Relaxed structures: CuPdBiSe3

Films of CuPdBiSe3 with (010) faces were cut to different thicknesses. Each has the bulk's composition, and bare surfaces. The in-plane lattice was held at the bulk's, and all atoms relaxed.

CuPdBiSe3 (P212121), relaxed in r2SCAN:
{"group": "P2_12_12_1", "cell": {"a": 5.117, "b": 8.052, "c": 13.458}, "sites": [["Bi", "4a", 0.0879, 0.1203, 0.1325], ["Cu", "4a", 0.0306, 0.1136, 0.439], ["Pd", "4a", 0.0062, 0.6345, 0.7506], ["Se", "4a", 0.2277, 0.1341, 0.9121], ["Se", "4a", 0.2323, 0.6337, 0.9144], ["Se", "4a", 0.247, 0.3829, 0.7028]]}

The (010) surface of CuPdBiSe3 (P212121), 4.0 Å film, relaxed in r2SCAN:
12
Lattice="13.4536 0 0 0 5.1208 0 0 0 15.4136" pbc="T T F"
Se 3.849 3.902 6.369
Se 8.022 3.677 6.51
Se 12.352 1.435 6.719
Pd 10.188 2.506 7.005
Bi 1.859 2.016 7.198
Cu 5.815 3.016 7.325
Cu 12.542 4.665 8.089
Bi 8.586 0.544 8.216
Pd 3.461 0.054 8.408
Se 5.625 1.126 8.695
Se 1.295 4.004 8.904
Se 10.576 3.779 9.045

The (010) surface of CuPdBiSe3 (P212121), 4.0 Å film, relaxed in PBEsol:
12
Lattice="13.3042 0 0 0 4.9801 0 0 0 15.4136" pbc="T T F"
Se 3.797 3.784 6.35
Se 7.94 3.628 6.515
Se 12.197 1.373 6.709
Pd 10.084 2.474 7.003
Bi 1.828 1.867 7.159
Cu 5.772 3.025 7.354
Cu 12.424 4.445 8.06
Bi 8.48 0.623 8.254
Pd 3.431 0.016 8.411
Se 5.545 1.117 8.705
Se 1.288 3.842 8.899
Se 10.449 3.686 9.064

The (010) surface of CuPdBiSe3 (P212121), 7.9 Å film, relaxed in r2SCAN:
24
Lattice="13.4536 0 0 0 5.1208 0 0 0 19.3878" pbc="T T F"
Se 12.243 1.416 6.412
Se 3.579 3.994 6.48
Se 7.823 3.579 6.596
Pd 10.034 2.394 6.835
Bi 1.604 1.962 7.075
Cu 5.577 3 7.22
Cu 12.668 0.15 8.314
Bi 8.38 0.297 8.523
Se 10.729 3.815 8.61
Pd 3.182 0.028 8.664
Se 5.436 1.112 8.655
Se 1.066 3.857 8.942
Se 12.387 1.296 10.446
Pd 10.271 2.588 10.724
Se 8.017 3.673 10.732
Se 2.724 1.254 10.777
Bi 5.073 2.858 10.865
Cu 0.786 2.711 11.074
Cu 7.877 0.44 12.168
Bi 11.85 4.522 12.312
Pd 3.419 4.954 12.553
Se 5.631 1.019 12.792
Se 9.874 1.434 12.908
Se 1.211 3.976 12.976

The (010) surface of CuPdBiSe3 (P212121), 11.9 Å film, relaxed in r2SCAN:
36
Lattice="13.4536 0 0 0 5.1208 0 0 0 23.362" pbc="T T F"
Se 3.645 4.038 6.431
Se 12.335 1.494 6.478
Se 7.909 3.688 6.497
Pd 10.126 2.504 6.795
Bi 1.684 2.029 7.076
Cu 5.686 3.085 7.135
Cu 12.731 0.279 8.434
Bi 8.51 0.429 8.398
Pd 3.296 0.033 8.642
Se 5.521 1.186 8.585
Se 10.819 3.916 8.591
Se 1.144 3.944 8.916
Se 7.996 3.734 10.505
Se 12.378 1.373 10.572
Pd 10.224 2.637 10.615
Bi 5.074 2.947 10.69
Se 2.83 1.227 10.769
Cu 0.896 2.651 10.934
Cu 7.623 5.03 12.428
Se 9.557 1.334 12.593
Bi 11.801 4.734 12.672
Pd 3.497 5.044 12.747
Se 5.651 1.187 12.79
Se 1.269 3.947 12.857
Se 7.871 3.737 14.446
Pd 10.023 2.528 14.72
Se 12.248 1.374 14.777
Se 4.092 3.765 14.771
Cu 6.005 2.282 14.928
Bi 1.783 2.131 14.964
Cu 12.412 4.596 16.228
Bi 8.411 0.531 16.286
Pd 3.399 0.056 16.567
Se 5.608 1.067 16.884
Se 10.372 3.643 16.931
Se 1.183 3.993 16.865

The (010) surface of CuPdBiSe3 (P212121), 11.9 Å film, relaxed in PBEsol:
36
Lattice="13.3042 0 0 0 4.9801 0 0 0 23.362" pbc="T T F"
Se 12.145 1.459 6.475
Se 3.596 3.951 6.483
Se 7.815 3.684 6.56
Pd 9.97 2.478 6.828
Bi 1.652 1.883 7.091
Cu 5.634 3.101 7.255
Cu 12.666 0.263 8.393
Bi 8.45 0.61 8.46
Se 10.713 3.861 8.616
Pd 3.293 0.023 8.705
Se 5.479 1.191 8.664
Se 1.154 3.807 8.963
Se 12.221 1.276 10.546
Se 7.911 3.65 10.479
Pd 10.116 2.561 10.61
Bi 4.994 3.05 10.723
Se 2.802 1.226 10.794
Cu 0.83 2.558 10.975
Cu 7.482 4.912 12.387
Se 9.454 1.264 12.568
Bi 11.646 4.42 12.639
Se 5.569 1.214 12.816
Pd 3.464 4.909 12.752
Se 1.259 3.82 12.883
Se 7.806 3.663 14.399
Se 12.132 1.299 14.698
Pd 9.945 2.468 14.657
Se 4.061 3.609 14.746
Bi 1.798 1.88 14.902
Cu 6.014 2.228 14.969
Cu 12.287 4.369 16.107
Bi 8.304 0.607 16.271
Pd 3.318 0.012 16.534
Se 1.163 3.786 16.802
Se 5.492 1.031 16.887
Se 10.248 3.519 16.879

The (010) surface of CuPdBiSe3 (P212121), 11.9 Å film, relaxed in HSE06:
36
Lattice="13.5638 0 0 0 5.21 0 0 0 23.362" pbc="T T F"
Se 12.518 1.642 6.487
Se 8.002 3.62 6.484
Se 3.627 4.067 6.511
Pd 10.314 2.627 6.717
Cu 5.7 3.001 7.099
Bi 1.66 2.153 7.182
Bi 8.494 0.205 8.406
Cu 12.79 0.33 8.446
Se 5.549 1.072 8.583
Se 10.898 3.96 8.578
Pd 3.317 5.179 8.701
Se 1.143 4.076 8.956
Se 8.069 3.687 10.486
Se 12.475 1.463 10.611
Pd 10.308 2.653 10.581
Bi 5.145 2.813 10.651
Se 2.864 1.215 10.793
Cu 0.939 2.725 10.98
Cu 7.721 5.09 12.382
Se 9.646 1.39 12.569
Bi 11.927 5.002 12.711
Se 5.693 1.142 12.751
Pd 3.526 5.162 12.781
Se 1.288 4.128 12.876
Se 7.924 3.739 14.406
Pd 10.099 2.636 14.661
Se 12.33 1.533 14.779
Se 4.116 3.855 14.784
Cu 6.008 2.275 14.916
Bi 1.712 2.4 14.956
Bi 8.442 0.452 16.18
Cu 12.482 4.814 16.263
Pd 3.532 5.188 16.645
Se 5.736 0.963 16.875
Se 10.409 3.748 16.851
Se 1.22 4.195 16.878
